Relaxed structures: Hf2WTiO8

In Hf2WTiO8, one O atom in 24 (next to 2 Hf and 1 W) was replaced by N or S. All runs used one cell of 36 atoms, in which the atoms and the lattice relaxed.

N substituting for O (next to 2 Hf and 1 W) in Hf2WTiO8 (C2), 1 in 24, spin-polarized, relaxed in r2SCAN:
36
Lattice="5.5077 0 -5.5062 -2.8338 -5.0679 -5.5859 -2.8338 5.0679 -5.5859" pbc="T T T"
O -1.527 -0.391 -12.527
O 1.228 0.369 -12.479
Hf 1.256 2.57 -12.516
O 2.643 -3.01 -11.116
O -0.125 -2.024 -11.113
W -0.111 -0.034 -11.126
O -0.075 2.058 -11.095
O -4.247 -0.391 -9.764
O -1.441 0.384 -9.762
O 1.339 -4.699 -9.732
Hf 1.311 -2.498 -9.694
O 1.31 -0.393 -9.707
Hf -1.46 2.566 -9.715
O -0.088 -3.089 -8.351
O -2.856 -1.979 -8.386
Ti -2.863 0.006 -8.369
O -2.852 1.979 -8.354
Ti -0.078 -5.062 -8.336
O 2.701 -2.002 -8.312
Ti 2.701 0.004 -8.312
O 2.701 1.979 -8.312
O -0.084 3.089 -8.319
Hf -1.48 -2.502 -6.989
O -1.477 -0.348 -6.978
Hf 1.297 2.537 -6.951
O -1.499 -4.684 -6.943
O 4.091 -0.393 -6.918
O 1.298 0.377 -6.925
N -0.053 -1.979 -5.559
W -0.053 -0.153 -5.559
O -0.053 2.002 -5.559
O -2.815 3.044 -5.591
W -2.829 5.034 -5.579
O -1.405 0.377 -4.194
Hf -1.404 2.537 -4.167
O 1.371 -0.348 -4.141

N substituting for O (next to 2 Hf and 1 W) in Hf2WTiO8 (C2), 1 in 24, spin-polarized, relaxed in PBEsol:
36
Lattice="5.5081 0 -5.5075 -2.8087 -5.0476 -5.562 -2.8087 5.0476 -5.562" pbc="T T T"
O -1.466 -0.371 -12.469
O 1.271 0.377 -12.461
Hf 1.299 2.545 -12.487
O 2.68 -3.023 -11.085
O -0.071 -2.024 -11.093
W -0.075 -0.018 -11.089
O -0.053 2.024 -11.072
O 2.698 3.024 -11.064
O 1.355 -4.671 -9.696
Hf 1.327 -2.503 -9.67
O -4.224 -0.371 -9.743
O 1.32 -0.367 -9.7
O -1.424 0.375 -9.721
Hf -1.439 2.543 -9.683
O -0.065 -3.063 -8.329
O -2.84 -1.97 -8.343
O 2.718 -1.988 -8.298
Ti -2.827 -0.003 -8.336
Ti 2.718 -0.005 -8.298
O -2.817 1.985 -8.32
O 2.718 1.964 -8.298
O -0.041 3.078 -8.307
Ti -0.055 5.044 -8.314
Hf -1.443 -2.505 -6.967
O -1.458 -4.672 -6.929
O 4.116 -0.367 -6.896
O -1.445 -0.334 -6.947
O 1.308 0.364 -6.899
Hf 1.325 2.525 -6.931
W -2.807 5.029 -5.561
N -0.036 -1.99 -5.544
W -0.036 -0.144 -5.544
O -0.036 2.005 -5.544
O -1.381 0.364 -4.189
Hf -1.397 2.525 -4.157
O 1.372 -0.334 -4.141

S substituting for O (next to 2 Hf and 1 W) in Hf2WTiO8 (C2), 1 in 24, spin-polarized, relaxed in r2SCAN:
36
Lattice="5.5283 -0.0374 -5.5197 -2.8593 -5.1157 -5.6488 -2.8884 5.0895 -5.612" pbc="T T T"
O 1.174 0.371 -12.571
Hf 1.172 2.523 -12.554
O -1.499 -0.351 -12.369
O -0.019 -2.086 -11.274
O 2.67 -3.073 -11.119
W -0.154 -0.005 -11.123
W 2.6 5.033 -11.107
O 0.184 1.917 -10.831
O -4.361 -0.383 -9.871
O 1.301 -4.765 -9.767
O 1.228 -0.487 -9.762
Hf 1.249 -2.578 -9.749
O -1.487 0.375 -9.661
Hf -1.395 2.487 -9.545
O -0.399 -3.147 -8.68
O -3.05 -1.987 -8.46
Ti -3.013 -0.02 -8.432
O -2.948 2.025 -8.377
O 2.628 1.966 -8.394
O 2.666 -2.069 -8.344
Ti 2.683 -0.058 -8.323
O -0.063 3.191 -8.229
Hf -1.665 -2.514 -7.122
O -1.635 -4.72 -7.043
O -1.603 -0.415 -6.982
O 1.276 0.432 -6.983
O 4.008 -0.443 -6.904
Hf 1.358 2.542 -6.909
S 0.536 -2.348 -6.144
O -2.843 3.097 -5.699
W -0.115 -0.102 -5.616
O -0.05 2.027 -5.538
O -1.495 0.388 -4.197
Hf -1.501 2.535 -4.239
O 1.298 -0.45 -4.121
Ti 2.581 0.057 -2.822

S substituting for O (next to 2 Hf and 1 W) in Hf2WTiO8 (C2), 1 in 24, spin-polarized, relaxed in PBEsol (doubtful):
36
Lattice="5.3892 0.1106 -5.5787 -2.8964 -4.9731 -5.6822 -2.7142 4.8959 -5.7056" pbc="T T T"
O -1.619 -0.272 -12.674
O 1.081 0.417 -12.685
Hf 1.033 2.525 -12.598
O -0.171 -1.758 -11.376
W -0.388 0.307 -11.339
O 2.523 -2.868 -11.238
O 0.358 2.006 -10.667
O -4.287 -0.432 -10.096
O 1.159 -4.518 -9.929
Hf 1.089 -2.32 -9.877
O 1.193 -0.27 -9.909
O -1.508 0.271 -9.723
Hf -1.427 2.496 -9.627
O -0.455 -2.914 -8.744
Ti 2.568 0.035 -8.607
O -3.021 -1.949 -8.471
O 2.546 -1.888 -8.492
O 2.608 1.994 -8.5
Ti -2.858 -0.003 -8.38
O -2.917 2.002 -8.402
O -0.122 3.095 -8.221
O -1.702 -4.562 -7.136
Hf -1.56 -2.319 -7.084
O 1.284 0.345 -7.087
O 3.951 -0.26 -6.953
O -1.531 -0.221 -7.041
Hf 1.34 2.498 -6.984
S 0.727 -2.562 -6.284
O -2.696 2.945 -5.78
W 0.027 -0.294 -5.708
O 0.027 1.848 -5.596
O -1.361 0.202 -4.298
Hf -1.346 2.413 -4.264
O 1.355 -0.303 -4.21
Ti 2.603 0.124 -2.853
W -0.017 -0.019 -0.057
